Relaxed structures: Ni2GeSi

Films of Ni2GeSi with (100) faces were cut to different thicknesses. Each has the bulk's composition, and bare surfaces. The in-plane lattice was held at the bulk's, and all atoms relaxed.

Ni2GeSi (P21), relaxed in PBEsol (VASP):
{"group": "P2_1", "cell": {"a": 4.581, "b": 4.527, "c": 4.602, "beta": 91.32}, "sites": [["Ge", "2a", 0.3467, 0.6523, 0.9059], ["Ni", "2a", 0.1332, 0.145, 0.8911], ["Ni", "2a", 0.3471, 0.8588, 0.4079], ["Si", "2a", 0.1532, 0.344, 0.4131]]}

The (100) surface of Ni2GeSi (P21), 4.6 Å film, relaxed in PBEsol (VASP):
8
Lattice="4.6014 0 0 0 4.5268 0 0 0 16.1791" pbc="T T F"
Ge 4.196 0.692 6.489
Ni 1.936 1.611 6.832
Si 1.905 3.845 7.246
Ni 4.254 2.905 7.392
Ni 0.559 0.641 8.787
Si 2.908 1.582 8.934
Ni 2.877 3.875 9.347
Ge 0.617 2.955 9.69

The (100) surface of Ni2GeSi (P21), 9.2 Å film, relaxed in PBEsol (VASP):
16
Lattice="4.6014 0 0 0 4.5268 0 0 0 20.759" pbc="T T F"
Ge 4.244 0.793 6.352
Ni 1.884 1.677 6.799
Si 1.941 3.915 7.19
Ni 4.136 2.963 7.503
Ni 0.587 0.597 8.769
Si 2.895 1.443 8.791
Ge 0.603 2.903 9.601
Ni 2.897 3.817 9.773
Ni 2.022 1.554 10.986
Ge 4.316 0.639 11.158
Ni 4.332 2.86 11.99
Si 2.024 3.707 11.968
Ni 0.783 0.699 13.256
Si 2.978 1.652 13.569
Ni 3.035 3.94 13.96
Ge 0.675 3.057 14.407

The (100) surface of Ni2GeSi (P21), 13.7 Å film, relaxed in PBEsol (VASP):
24
Lattice="4.6014 0 0 0 4.5268 0 0 0 25.3389" pbc="T T F"
Ge 4.256 0.809 6.368
Ni 1.883 1.707 6.825
Si 1.954 3.946 7.188
Ni 4.144 2.984 7.517
Ni 0.613 0.615 8.791
Si 2.913 1.461 8.8
Ge 0.627 2.916 9.609
Ni 2.903 3.821 9.768
Ge 4.352 0.665 11.094
Ni 2.035 1.567 11.058
Si 2.084 3.767 11.98
Ni 4.289 2.904 12.067
Ni 0.736 0.64 13.271
Si 2.94 1.503 13.359
Ge 0.673 2.928 14.245
Ni 2.989 3.83 14.281
Ni 2.122 1.558 15.571
Ge 4.398 0.652 15.73
Ni 4.411 2.878 16.548
Si 2.112 3.724 16.539
Ni 0.88 0.721 17.822
Si 3.071 1.682 18.151
Ni 3.142 3.971 18.514
Ge 0.769 3.073 18.971
